Relaxed structures: GaN

Biaxial strain was applied to GaN in the (0001) plane. Positive strain is tensile. The atoms and the rest of the lattice relaxed, so that the only stress is the imposed one.

GaN (P63mc), -0.75% biaxial strain in the (0001) plane, relaxed in AM05 (VASP):
{"group": "P6_3mc", "cell": {"a": 3.156, "c": 5.197}, "sites": [["Ga", "2b", "1/3", "2/3", 0.0001], ["N", "2b", "1/3", "2/3", 0.3749]]}

GaN (P63mc), -0.75% biaxial strain in the (0001) plane, relaxed in LDA (SIESTA):
{"group": "P6_3mc", "cell": {"a": 3.138, "c": 5.178}, "sites": [["Ga", "2b", "1/3", "2/3", 0.0004], ["N", "2b", "1/3", "2/3", 0.3746]]}

GaN (P63mc), -1.5% biaxial strain in the (0001) plane, relaxed in AM05 (VASP):
{"group": "P6_3mc", "cell": {"a": 3.133, "c": 5.216}, "sites": [["Ga", "2b", "1/3", "2/3", 0.001], ["N", "2b", "1/3", "2/3", 0.374]]}

GaN (P63mc), -1.5% biaxial strain in the (0001) plane, relaxed in LDA (SIESTA):
{"group": "P6_3mc", "cell": {"a": 3.114, "c": 5.197}, "sites": [["Ga", "2b", "1/3", "2/3", 0.0014], ["N", "2b", "1/3", "2/3", 0.3736]]}

GaN (P63mc), -2.25% biaxial strain in the (0001) plane, relaxed in AM05 (VASP):
{"group": "P6_3mc", "cell": {"a": 3.109, "c": 5.234}, "sites": [["Ga", "2b", "1/3", "2/3", 0.0021], ["N", "2b", "1/3", "2/3", 0.3729]]}

GaN (P63mc), -2.25% biaxial strain in the (0001) plane, relaxed in LDA (SIESTA):
{"group": "P6_3mc", "cell": {"a": 3.091, "c": 5.216}, "sites": [["Ga", "2b", "1/3", "2/3", 0.0024], ["N", "2b", "1/3", "2/3", 0.3725]]}

GaN (P63mc), -2.25% biaxial strain in the (0001) plane, other dimensions held, relaxed in AM05 (VASP):
{"group": "P6_3mc", "cell": {"a": 3.109, "c": 5.179}, "sites": [["Ga", "2b", "1/3", "2/3", 0.0013], ["N", "2b", "1/3", "2/3", 0.3737]]}

GaN (P63mc), -2.25% biaxial strain in the (0001) plane, other dimensions held, relaxed in LDA (SIESTA):
{"group": "P6_3mc", "cell": {"a": 3.091, "c": 5.159}, "sites": [["Ga", "2b", "1/3", "2/3", 0.0016], ["N", "2b", "1/3", "2/3", 0.3734]]}
